Relaxed structures: Ta4Cr3C7

In Ta4Cr3C7, one Ta atom in 8 (site 1 of 2) was replaced by Ti, V or Hf. All runs used one cell of 28 atoms, in which the atoms and the lattice relaxed.

Ta4Cr3C7 (R3), spin-polarized, relaxed in PBEsol:
{"group": "R3", "cell": {"a": 8.073, "c": 7.463}, "sites": [["C", "3a", 0, 0, 0.0587], ["C", "9b", 0.0504, 0.8138, 0.7421], ["C", "9b", 0.1336, 0.4223, 0.0716], ["Cr", "9b", 0.1357, 0.4335, 0.5704], ["Ta", "3a", 0, 0, 0.5784], ["Ta", "9b", 0.047, 0.8071, 0.2368]]}

Ta4Cr3C7 (R3), spin-polarized, relaxed in HSE06:
{"group": "R3", "cell": {"a": 8.184, "c": 7.558}, "sites": [["C", "3a", 0, 0, 0.067], ["C", "9b", 0.0473, 0.8102, 0.7392], ["C", "9b", 0.1406, 0.4264, 0.0716], ["Cr", "9b", 0.1394, 0.429, 0.5716], ["Ta", "3a", 0, 0, 0.582], ["Ta", "9b", 0.0483, 0.8085, 0.2346]]}

Ti substituting for Ta (site 1 of 2) in Ta4Cr3C7 (R3), 1 in 8, spin-polarized, relaxed in r2SCAN:
28
Lattice="0.0001 -4.7159 -5.0309 4.085 -2.3519 5.0253 -4.0802 -2.3491 5.0227" pbc="T T T"
C 0.004 -4.705 -4.537
Ta 0.004 -4.703 -0.658
C 1.166 -6.045 0.544
C 0.578 -3.031 0.547
C -1.749 -5.052 0.555
Ta 2.338 -7.391 1.765
Cr -0.636 -6.374 1.787
Ti -3.495 -5.37 1.77
Cr 1.774 -4.426 1.789
Cr -1.14 -3.329 1.786
Ta 1.175 -1.334 1.762
C -2.312 -6.719 3.036
C 2.915 -5.688 3.041
C 0.004 -4.71 2.993
C -0.601 -1.698 3.047
C 0.579 -7.747 3.061
C -2.917 -3.697 3.057
C 2.345 -2.693 3.063
Cr -1.124 -8.038 4.316
Ta 1.173 -6.083 4.304
Ta -1.77 -5.04 4.263
Cr 3.458 -4.041 4.297
Ta 0.592 -3.013 4.281
Cr -2.319 -2.048 4.32
C -0.589 -6.422 5.57
C 1.784 -4.378 5.561
C -1.171 -3.331 5.558
Ta 0.006 -4.721 6.899

Ti substituting for Ta (site 1 of 2) in Ta4Cr3C7 (R3), 1 in 8, spin-polarized, relaxed in PBEsol (doubtful):
28
Lattice="-0.0075 -4.6436 -4.9648 4.029 -2.3219 4.971 -4.0116 -2.3205 4.9575" pbc="T T T"
C 0.002 -4.632 -4.488
Ta 0 -4.629 -0.686
C 1.149 -5.944 0.547
C -1.721 -4.996 0.568
C 0.552 -2.999 0.561
Cr -0.693 -6.219 1.715
Cr 1.756 -4.458 1.696
Ta 2.303 -7.282 1.768
Ti -3.44 -5.287 1.767
Cr -1.096 -3.312 1.764
Ta 1.153 -1.322 1.758
C 0.021 -4.65 2.922
C 0.545 -7.641 3.043
C -2.236 -6.631 3.001
C 2.876 -5.558 3.01
C -2.864 -3.622 3.038
C 2.326 -2.674 3.038
C -0.624 -1.713 3.011
Ta -1.734 -4.961 4.23
Cr 3.391 -3.942 4.237
Cr -1.045 -7.954 4.31
Ta 1.157 -5.999 4.273
Ta 0.604 -2.96 4.253
Cr -2.306 -2.024 4.293
C -0.595 -6.357 5.51
C 1.805 -4.331 5.503
C -1.151 -3.252 5.496
Ta 0.017 -4.654 6.8

V substituting for Ta (site 1 of 2) in Ta4Cr3C7 (R3), 1 in 8, spin-polarized, relaxed in r2SCAN:
28
Lattice="0.0005 -4.7041 -5.0206 4.0814 -2.3463 5.0148 -4.0646 -2.3361 5.006" pbc="T T T"
C 0.015 -4.669 -4.526
Ta -0.004 -4.69 -0.657
C 1.169 -6.024 0.544
C 0.577 -3.021 0.545
C -1.764 -5.047 0.572
Ta 2.347 -7.36 1.757
Cr -0.645 -6.352 1.785
V -3.473 -5.327 1.762
Cr 1.781 -4.416 1.785
Cr -1.138 -3.322 1.782
Ta 1.179 -1.317 1.76
C -2.311 -6.691 3.019
C 2.934 -5.659 3.022
C 0.008 -4.699 2.977
C -2.905 -3.703 3.034
C -0.598 -1.688 3.037
C 0.59 -7.726 3.052
C 2.345 -2.689 3.052
Ta -1.759 -5.037 4.247
Cr -1.107 -8.01 4.299
Ta 1.185 -6.066 4.295
Cr 3.454 -4.023 4.28
Ta 0.595 -3.003 4.27
Cr -2.311 -2.049 4.301
C 1.792 -4.366 5.547
C -1.16 -3.314 5.544
C -0.565 -6.418 5.562
Ta 0.019 -4.713 6.873

V substituting for Ta (site 1 of 2) in Ta4Cr3C7 (R3), 1 in 8, spin-polarized, relaxed in PBEsol (doubtful):
28
Lattice="-0.0097 -4.6344 -4.9547 4.0201 -2.3168 4.9621 -3.9961 -2.3141 4.9439" pbc="T T T"
C 0.005 -4.599 -4.47
Ta 0 -4.621 -0.684
C 1.149 -5.928 0.544
C -1.738 -4.996 0.578
C 0.544 -2.991 0.559
Cr -0.716 -6.2 1.736
Cr 1.757 -4.438 1.69
Ta 1.141 -1.309 1.747
Ta 2.292 -7.258 1.77
V -3.423 -5.25 1.753
Cr -1.103 -3.319 1.761
C 0.022 -4.642 2.914
C 0.546 -7.624 3.035
C -2.247 -6.605 2.982
C 2.887 -5.534 2.989
C -2.855 -3.637 3.016
C 2.324 -2.664 3.031
C -0.624 -1.709 3.003
Ta -1.727 -4.96 4.215
Cr 3.395 -3.957 4.205
Ta 0.608 -2.956 4.242
Cr -0.996 -7.948 4.324
Ta 1.163 -5.984 4.265
Cr -2.298 -2.012 4.284
C -0.574 -6.357 5.508
C 1.809 -4.32 5.49
C -1.146 -3.242 5.485
Ta 0.022 -4.652 6.779

Hf substituting for Ta (site 1 of 2) in Ta4Cr3C7 (R3), 1 in 8, spin-polarized, relaxed in r2SCAN:
28
Lattice="0.0001 -4.7375 -5.053 4.101 -2.3704 5.0545 -4.1092 -2.3751 5.059" pbc="T T T"
C -0.013 -4.777 -4.574
Ta 0.011 -4.738 -0.643
C -1.724 -5.068 0.533
C 1.169 -6.089 0.556
C 0.582 -3.053 0.556
Ta 2.334 -7.458 1.785
Cr -0.629 -6.421 1.809
Hf -3.52 -5.414 1.79
Cr 1.766 -4.444 1.804
Cr -1.144 -3.35 1.804
Ta 1.179 -1.37 1.778
C -0.005 -4.739 3.025
C 0.573 -7.795 3.088
C -2.303 -6.795 3.09
C 2.89 -5.746 3.085
C -2.932 -3.684 3.106
C 2.348 -2.713 3.083
C -0.603 -1.717 3.069
Cr -1.153 -8.098 4.342
Ta 1.17 -6.11 4.319
Ta -1.779 -5.071 4.311
Cr 3.457 -4.064 4.333
Ta 0.586 -3.035 4.309
Cr -2.332 -2.077 4.342
C -0.629 -6.431 5.583
C 1.776 -4.409 5.598
C -1.185 -3.36 5.598
Ta -0.009 -4.737 6.951

Hf substituting for Ta (site 1 of 2) in Ta4Cr3C7 (R3), 1 in 8, spin-polarized, relaxed in PBEsol:
28
Lattice="0.0038 -4.6646 -4.9847 4.042 -2.3365 4.9856 -4.0531 -2.3386 4.9936" pbc="T T T"
C -0.003 -4.704 -4.558
Ta 0.017 -4.662 -0.664
C 1.161 -5.972 0.566
C -1.687 -5.008 0.555
C 0.551 -3.014 0.565
Ta 2.292 -7.338 1.777
Cr -0.663 -6.29 1.756
Hf -3.467 -5.332 1.783
Cr 1.74 -4.415 1.789
Cr -1.086 -3.309 1.774
Ta 1.16 -1.362 1.774
C -0.003 -4.675 2.942
C -2.231 -6.705 3.048
C 2.85 -5.619 3.044
C -0.629 -1.718 3.03
C 0.544 -7.682 3.064
C -2.885 -3.599 3.088
C 2.329 -2.689 3.055
Cr 3.354 -3.954 4.248
Cr -1.086 -7.972 4.265
Ta 1.147 -6.027 4.275
Ta -1.759 -4.988 4.272
Ta 0.582 -2.989 4.265
Cr -2.294 -2.068 4.305
C -0.654 -6.372 5.514
C 1.788 -4.358 5.522
C -1.174 -3.271 5.527
Ta -0.005 -4.665 6.824

Hf substituting for Ta (site 1 of 2) in Ta4Cr3C7 (R3), 1 in 8, spin-polarized, relaxed in HSE06:
28
Lattice="-0.0002 -4.7396 -5.0554 4.1009 -2.3722 5.0578 -4.1107 -2.3781 5.063" pbc="T T T"
C -0.015 -4.784 -4.555
Ta 0.008 -4.74 -0.642
C -1.725 -5.064 0.524
C 0.587 -3.054 0.548
C 1.165 -6.098 0.55
Ta 2.334 -7.459 1.781
Cr -0.614 -6.434 1.814
Hf -3.521 -5.417 1.791
Cr 1.765 -4.43 1.81
Cr -1.158 -3.364 1.811
Ta 1.175 -1.363 1.773
C -0.007 -4.74 3.048
C 0.575 -7.8 3.084
C -2.314 -6.798 3.098
C 2.887 -5.767 3.09
C -2.935 -3.689 3.102
C 2.345 -2.711 3.077
C -0.591 -1.712 3.073
Cr -1.168 -8.119 4.35
Ta 1.169 -6.118 4.32
Ta -1.775 -5.076 4.312
Cr 3.474 -4.076 4.342
Ta 0.586 -3.042 4.306
Cr -2.335 -2.062 4.346
C -0.621 -6.424 5.588
C 1.762 -4.405 5.605
C -1.188 -3.375 5.605
Ta -0.009 -4.744 6.955
